Relaxed structures: Ge

In pure Ge, every Ge atom was replaced by C, Si or Sn. Each began in the structure of Ge, and the atoms and the lattice relaxed within its symmetry.

Si (Fd-3m), relaxed in LDA (CP2K):
{"group": "Fd-3m", "origin": 2, "cell": {"a": 5.389}, "sites": [["Si", "8b", 0.125, 0.125, 0.625]]}

Sn (Fd-3m), relaxed in PBEsol (VASP):
{"group": "Fd-3m", "origin": 2, "cell": {"a": 6.537}, "sites": [["Sn", "8b", 0.125, 0.125, 0.625]]}
